Relaxed structures: Ta3Nb3W2C4

In Ta3Nb3W2C4, one Ta atom in 12 (site 2 of 3) was replaced by Zr or Pb. All runs used one cell of 48 atoms, in which the atoms and the lattice relaxed.

Ta3Nb3W2C4 (P3m1), relaxed in r2SCAN+SOC:
{"group": "P3m1", "cell": {"a": 3.105, "c": 19.454}, "sites": [["C", "1c", "2/3", "1/3", 0.2439], ["C", "1c", "2/3", "1/3", 0.5005], ["C", "1c", "2/3", "1/3", 0.7553], ["C", "1c", "2/3", "1/3", 0.9998], ["Nb", "1a", 0, 0, 0.3081], ["Nb", "1a", 0, 0, 0.565], ["Nb", "1b", "1/3", "2/3", 0.4362], ["Ta", "1a", 0, 0, 0.0638], ["Ta", "1b", "1/3", "2/3", 0.6917], ["Ta", "1b", "1/3", "2/3", 0.9359], ["W", "1a", 0, 0, 0.8151], ["W", "1b", "1/3", "2/3", 0.1846]]}

Ta3Nb3W2C4 (P3m1), relaxed in HSE06:
{"group": "P3m1", "cell": {"a": 3.094, "c": 19.41}, "sites": [["C", "1b", "1/3", "2/3", 0], ["C", "1b", "1/3", "2/3", 0.2446], ["C", "1b", "1/3", "2/3", 0.5002], ["C", "1b", "1/3", "2/3", 0.7551], ["Nb", "1a", 0, 0, 0.3081], ["Nb", "1a", 0, 0, 0.5642], ["Nb", "1c", "2/3", "1/3", 0.4364], ["Ta", "1a", 0, 0, 0.0639], ["Ta", "1c", "2/3", "1/3", 0.6915], ["Ta", "1c", "2/3", "1/3", 0.9361], ["W", "1a", 0, 0, 0.8144], ["W", "1c", "2/3", "1/3", 0.1857]]}

Ta3Nb3W2C4 (P3m1), relaxed in HISS:
{"group": "P3m1", "cell": {"a": 3.084, "c": 19.372}, "sites": [["C", "1b", "1/3", "2/3", 0.2445], ["C", "1b", "1/3", "2/3", 0.5002], ["C", "1b", "1/3", "2/3", 0.7551], ["C", "1b", "1/3", "2/3", 0], ["Nb", "1a", 0, 0, 0.308], ["Nb", "1a", 0, 0, 0.5643], ["Nb", "1c", "2/3", "1/3", 0.4363], ["Ta", "1a", 0, 0, 0.0638], ["Ta", "1c", "2/3", "1/3", 0.6916], ["Ta", "1c", "2/3", "1/3", 0.9362], ["W", "1a", 0, 0, 0.8144], ["W", "1c", "2/3", "1/3", 0.1856]]}

Zr substituting for Ta (site 2 of 3) in Ta3Nb3W2C4 (P3m1), 1 in 12, relaxed in r2SCAN:
{"group": "P3m1", "cell": {"a": 6.221, "c": 19.525}, "sites": [["C", "1b", "1/3", "2/3", 0.0003], ["C", "1b", "1/3", "2/3", 0.2435], ["C", "1b", "1/3", "2/3", 0.499], ["C", "1b", "1/3", "2/3", 0.7562], ["C", "3d", 0.3332, 0.1666, 0.0004], ["C", "3d", 0.3334, 0.1667, 0.2435], ["C", "3d", 0.3337, 0.1668, 0.4995], ["C", "3d", 0.3377, 0.1688, 0.7572], ["Nb", "1a", 0, 0, 0.4353], ["Nb", "1c", "2/3", "1/3", 0.3075], ["Nb", "1c", "2/3", "1/3", 0.5655], ["Nb", "3d", 0.1667, 0.3333, 0.3075], ["Nb", "3d", 0.1679, 0.3358, 0.5628], ["Nb", "3d", 0.5005, 0.001, 0.4353], ["Ta", "1a", 0, 0, 0.9365], ["Ta", "1c", "2/3", "1/3", 0.0641], ["Ta", "3d", 0.0002, 0.5001, 0.9366], ["Ta", "3d", 0.1667, 0.3333, 0.0642], ["Ta", "3d", 0.5001, 0.0001, 0.6927], ["W", "1a", 0, 0, 0.1846], ["W", "1c", "2/3", "1/3", 0.8173], ["W", "3d", 0, 0.5, 0.1846], ["W", "3d", 0.1667, 0.3333, 0.8161], ["Zr", "1a", 0, 0, 0.6889]]}

Zr substituting for Ta (site 2 of 3) in Ta3Nb3W2C4 (P3m1), 1 in 12, relaxed in PBEsol:
{"group": "P3m1", "cell": {"a": 6.186, "c": 19.423}, "sites": [["C", "1b", "1/3", "2/3", 0.0004], ["C", "1b", "1/3", "2/3", 0.2441], ["C", "1b", "1/3", "2/3", 0.4987], ["C", "1b", "1/3", "2/3", 0.7559], ["C", "3d", 0.3332, 0.1666, 0.0004], ["C", "3d", 0.3334, 0.1667, 0.2441], ["C", "3d", 0.3336, 0.1668, 0.4994], ["C", "3d", 0.337, 0.1685, 0.7568], ["Nb", "1a", 0, 0, 0.4356], ["Nb", "1c", "2/3", "1/3", 0.3077], ["Nb", "1c", "2/3", "1/3", 0.565], ["Nb", "3d", 0.1667, 0.3333, 0.3077], ["Nb", "3d", 0.1681, 0.3361, 0.5625], ["Nb", "3d", 0.5006, 0.0012, 0.4354], ["Ta", "1a", 0, 0, 0.9366], ["Ta", "1c", "2/3", "1/3", 0.0641], ["Ta", "3d", 0.0002, 0.5001, 0.9367], ["Ta", "3d", 0.1667, 0.3333, 0.0643], ["Ta", "3d", 0.5001, 0.0001, 0.6924], ["W", "1a", 0, 0, 0.1851], ["W", "1c", "2/3", "1/3", 0.8169], ["W", "3d", 0, 0.5, 0.1851], ["W", "3d", 0.1666, 0.3331, 0.8157], ["Zr", "1a", 0, 0, 0.6885]]}

Zr substituting for Ta (site 2 of 3) in Ta3Nb3W2C4 (P3m1), 1 in 12, relaxed in r2SCAN+SOC:
{"group": "P3m1", "cell": {"a": 6.22, "c": 19.512}, "sites": [["C", "1b", "1/3", "2/3", 0.0004], ["C", "1b", "1/3", "2/3", 0.2435], ["C", "1b", "1/3", "2/3", 0.499], ["C", "1b", "1/3", "2/3", 0.7562], ["C", "3d", 0.3332, 0.1666, 0.0004], ["C", "3d", 0.3334, 0.1667, 0.2435], ["C", "3d", 0.3337, 0.1668, 0.4995], ["C", "3d", 0.3375, 0.1688, 0.7572], ["Nb", "1a", 0, 0, 0.4353], ["Nb", "1c", "2/3", "1/3", 0.3074], ["Nb", "1c", "2/3", "1/3", 0.5656], ["Nb", "3d", 0.1667, 0.3333, 0.3074], ["Nb", "3d", 0.1679, 0.3358, 0.5629], ["Nb", "3d", 0.5005, 0.0011, 0.4352], ["Ta", "1a", 0, 0, 0.9366], ["Ta", "1c", "2/3", "1/3", 0.0641], ["Ta", "3d", 0.0002, 0.5001, 0.9367], ["Ta", "3d", 0.1667, 0.3333, 0.0642], ["Ta", "3d", 0.5001, 0.0002, 0.6928], ["W", "1a", 0, 0, 0.1845], ["W", "1c", "2/3", "1/3", 0.8174], ["W", "3d", 0, 0.5, 0.1845], ["W", "3d", 0.1667, 0.3333, 0.8162], ["Zr", "1a", 0, 0, 0.6889]]}

Zr substituting for Ta (site 2 of 3) in Ta3Nb3W2C4 (P3m1), 1 in 12, relaxed in HSE06:
{"group": "P3m1", "cell": {"a": 6.197, "c": 19.465}, "sites": [["C", "1b", "1/3", "2/3", 0.0005], ["C", "1b", "1/3", "2/3", 0.2441], ["C", "1b", "1/3", "2/3", 0.4988], ["C", "1b", "1/3", "2/3", 0.756], ["C", "3d", 0.3332, 0.1666, 0.0005], ["C", "3d", 0.3334, 0.1667, 0.2441], ["C", "3d", 0.3337, 0.1668, 0.4992], ["C", "3d", 0.3372, 0.1686, 0.7568], ["Nb", "1a", 0, 0, 0.4355], ["Nb", "1c", "2/3", "1/3", 0.3074], ["Nb", "1c", "2/3", "1/3", 0.5647], ["Nb", "3d", 0.1667, 0.3333, 0.3074], ["Nb", "3d", 0.1678, 0.3356, 0.5623], ["Nb", "3d", 0.5005, 0.0009, 0.4355], ["Ta", "1a", 0, 0, 0.9367], ["Ta", "1c", "2/3", "1/3", 0.0641], ["Ta", "3d", 0.0002, 0.5001, 0.9368], ["Ta", "3d", 0.1667, 0.3333, 0.0643], ["Ta", "3d", 0.5001, 0.0002, 0.6926], ["W", "1a", 0, 0, 0.1855], ["W", "1c", "2/3", "1/3", 0.8167], ["W", "3d", 0, 0.5, 0.1855], ["W", "3d", 0.1666, 0.3333, 0.8155], ["Zr", "1a", 0, 0, 0.6889]]}

Zr substituting for Ta (site 2 of 3) in Ta3Nb3W2C4 (P3m1), 1 in 12, relaxed in HISS:
{"group": "P3m1", "cell": {"a": 6.177, "c": 19.425}, "sites": [["C", "1b", "1/3", "2/3", 0.0005], ["C", "1b", "1/3", "2/3", 0.2441], ["C", "1b", "1/3", "2/3", 0.4988], ["C", "1b", "1/3", "2/3", 0.756], ["C", "3d", 0.3331, 0.1666, 0.0005], ["C", "3d", 0.3334, 0.1667, 0.2441], ["C", "3d", 0.3336, 0.1668, 0.4992], ["C", "3d", 0.3374, 0.1687, 0.7569], ["Nb", "1a", 0, 0, 0.4354], ["Nb", "1c", "2/3", "1/3", 0.3074], ["Nb", "1c", "2/3", "1/3", 0.5648], ["Nb", "3d", 0.1667, 0.3333, 0.3074], ["Nb", "3d", 0.1678, 0.3355, 0.5623], ["Nb", "3d", 0.5004, 0.0009, 0.4355], ["Ta", "1a", 0, 0, 0.9368], ["Ta", "1c", "2/3", "1/3", 0.0641], ["Ta", "3d", 0.0002, 0.5001, 0.9369], ["Ta", "3d", 0.1667, 0.3333, 0.0642], ["Ta", "3d", 0.5001, 0.0002, 0.6926], ["W", "1a", 0, 0, 0.1855], ["W", "1c", "2/3", "1/3", 0.8167], ["W", "3d", 0.1667, 0.3333, 0.8154], ["W", "3d", 0.5, 0, 0.1855], ["Zr", "1a", 0, 0, 0.6889]]}

Pb substituting for Ta (site 2 of 3) in Ta3Nb3W2C4 (P3m1), 1 in 12, relaxed in r2SCAN:
{"group": "P3m1", "cell": {"a": 6.21, "c": 19.69}, "sites": [["C", "1b", "1/3", "2/3", 0.0019], ["C", "1b", "1/3", "2/3", 0.2432], ["C", "1b", "1/3", "2/3", 0.4942], ["C", "1b", "1/3", "2/3", 0.7592], ["C", "3d", 0.3325, 0.1663, 0.4977], ["C", "3d", 0.3329, 0.1664, 0.002], ["C", "3d", 0.3336, 0.1668, 0.2432], ["C", "3d", 0.3368, 0.1684, 0.7605], ["Nb", "1a", 0, 0, 0.4339], ["Nb", "1c", "2/3", "1/3", 0.3065], ["Nb", "1c", "2/3", "1/3", 0.5641], ["Nb", "3d", 0.1666, 0.3332, 0.3067], ["Nb", "3d", 0.1723, 0.3445, 0.5588], ["Nb", "3d", 0.5014, 0.0029, 0.4336], ["Pb", "1a", 0, 0, 0.6646], ["Ta", "1a", 0, 0, 0.9389], ["Ta", "1c", "2/3", "1/3", 0.0649], ["Ta", "3d", 0.0004, 0.5002, 0.9386], ["Ta", "3d", 0.1666, 0.3333, 0.0655], ["Ta", "3d", 0.5027, 0.0054, 0.6977], ["W", "1a", 0, 0, 0.1847], ["W", "1c", "2/3", "1/3", 0.823], ["W", "3d", 0.0002, 0.5001, 0.1848], ["W", "3d", 0.1647, 0.3294, 0.8182]]}

Pb substituting for Ta (site 2 of 3) in Ta3Nb3W2C4 (P3m1), 1 in 12, relaxed in PBEsol:
{"group": "P3m1", "cell": {"a": 6.176, "c": 19.585}, "sites": [["C", "1b", "1/3", "2/3", 0.002], ["C", "1b", "1/3", "2/3", 0.2438], ["C", "1b", "1/3", "2/3", 0.4941], ["C", "1b", "1/3", "2/3", 0.7589], ["C", "3d", 0.3327, 0.1664, 0.4977], ["C", "3d", 0.333, 0.1665, 0.002], ["C", "3d", 0.3335, 0.1668, 0.2438], ["C", "3d", 0.3359, 0.1679, 0.76], ["Nb", "1a", 0, 0, 0.4342], ["Nb", "1c", "2/3", "1/3", 0.3067], ["Nb", "1c", "2/3", "1/3", 0.5635], ["Nb", "3d", 0.1666, 0.3332, 0.3069], ["Nb", "3d", 0.1722, 0.3443, 0.5584], ["Nb", "3d", 0.5015, 0.003, 0.4338], ["Pb", "1a", 0, 0, 0.6647], ["Ta", "1a", 0, 0, 0.9389], ["Ta", "1c", "2/3", "1/3", 0.065], ["Ta", "3d", 0.0004, 0.5002, 0.9386], ["Ta", "3d", 0.1666, 0.3333, 0.0654], ["Ta", "3d", 0.5025, 0.0049, 0.6972], ["W", "1a", 0, 0, 0.1852], ["W", "1c", "2/3", "1/3", 0.8222], ["W", "3d", 0.0001, 0.5001, 0.1853], ["W", "3d", 0.1648, 0.3296, 0.8179]]}

Pb substituting for Ta (site 2 of 3) in Ta3Nb3W2C4 (P3m1), 1 in 12, relaxed in r2SCAN+SOC:
{"group": "P3m1", "cell": {"a": 6.208, "c": 19.69}, "sites": [["C", "1b", "1/3", "2/3", 0.002], ["C", "1b", "1/3", "2/3", 0.2432], ["C", "1b", "1/3", "2/3", 0.494], ["C", "1b", "1/3", "2/3", 0.7591], ["C", "3d", 0.3326, 0.1663, 0.4976], ["C", "3d", 0.333, 0.1665, 0.0021], ["C", "3d", 0.3335, 0.1668, 0.2432], ["C", "3d", 0.3363, 0.1682, 0.7606], ["Nb", "1a", 0, 0, 0.4338], ["Nb", "1c", "2/3", "1/3", 0.3065], ["Nb", "1c", "2/3", "1/3", 0.564], ["Nb", "3d", 0.1666, 0.3332, 0.3067], ["Nb", "3d", 0.1723, 0.3447, 0.5587], ["Nb", "3d", 0.5015, 0.0029, 0.4335], ["Pb", "1a", 0, 0, 0.6638], ["Ta", "1a", 0, 0, 0.939], ["Ta", "1c", "2/3", "1/3", 0.065], ["Ta", "3d", 0.0004, 0.5002, 0.9388], ["Ta", "3d", 0.1666, 0.3333, 0.0654], ["Ta", "3d", 0.5028, 0.0056, 0.6979], ["W", "1a", 0, 0, 0.1847], ["W", "1c", "2/3", "1/3", 0.8231], ["W", "3d", 0.0002, 0.5001, 0.1847], ["W", "3d", 0.1648, 0.3296, 0.8183]]}

Pb substituting for Ta (site 2 of 3) in Ta3Nb3W2C4 (P3m1), 1 in 12, relaxed in HSE06:
{"group": "P3m1", "cell": {"a": 6.186, "c": 19.63}, "sites": [["C", "1b", "1/3", "2/3", 0.002], ["C", "1b", "1/3", "2/3", 0.2439], ["C", "1b", "1/3", "2/3", 0.4942], ["C", "1b", "1/3", "2/3", 0.759], ["C", "3d", 0.3326, 0.1663, 0.4975], ["C", "3d", 0.3329, 0.1664, 0.0021], ["C", "3d", 0.3336, 0.1668, 0.2438], ["C", "3d", 0.3355, 0.1677, 0.7598], ["Nb", "1a", 0, 0, 0.4341], ["Nb", "1c", "2/3", "1/3", 0.3065], ["Nb", "1c", "2/3", "1/3", 0.5632], ["Nb", "3d", 0.1666, 0.3333, 0.3066], ["Nb", "3d", 0.172, 0.344, 0.5583], ["Nb", "3d", 0.5013, 0.0027, 0.4338], ["Pb", "1a", 0, 0, 0.6644], ["Ta", "1a", 0, 0, 0.9391], ["Ta", "1c", "2/3", "1/3", 0.0649], ["Ta", "3d", 0.0003, 0.5002, 0.9387], ["Ta", "3d", 0.1666, 0.3333, 0.0655], ["Ta", "3d", 0.5026, 0.0052, 0.6975], ["W", "1a", 0, 0, 0.1856], ["W", "1c", "2/3", "1/3", 0.8224], ["W", "3d", 0, 0.5, 0.1857], ["W", "3d", 0.1646, 0.3292, 0.8175]]}

Pb substituting for Ta (site 2 of 3) in Ta3Nb3W2C4 (P3m1), 1 in 12, relaxed in HISS:
{"group": "P3m1", "cell": {"a": 6.164, "c": 19.586}, "sites": [["C", "1b", "1/3", "2/3", 0.0019], ["C", "1b", "1/3", "2/3", 0.2438], ["C", "1b", "1/3", "2/3", 0.4944], ["C", "1b", "1/3", "2/3", 0.7588], ["C", "3d", 0.3326, 0.1663, 0.4975], ["C", "3d", 0.3328, 0.1664, 0.0021], ["C", "3d", 0.3336, 0.1668, 0.2438], ["C", "3d", 0.3353, 0.1677, 0.7596], ["Nb", "1a", 0, 0, 0.434], ["Nb", "1c", "2/3", "1/3", 0.3066], ["Nb", "1c", "2/3", "1/3", 0.5634], ["Nb", "3d", 0.1666, 0.3333, 0.3067], ["Nb", "3d", 0.1718, 0.3437, 0.5586], ["Nb", "3d", 0.5012, 0.0025, 0.4339], ["Pb", "1a", 0, 0, 0.6648], ["Ta", "1a", 0, 0, 0.9391], ["Ta", "1c", "2/3", "1/3", 0.0648], ["Ta", "3d", 0.0004, 0.5002, 0.9387], ["Ta", "3d", 0.1666, 0.3333, 0.0654], ["Ta", "3d", 0.5026, 0.0052, 0.6973], ["W", "1a", 0, 0, 0.1857], ["W", "1c", "2/3", "1/3", 0.8223], ["W", "3d", 0, 0.5, 0.1857], ["W", "3d", 0.1648, 0.3296, 0.8173]]}
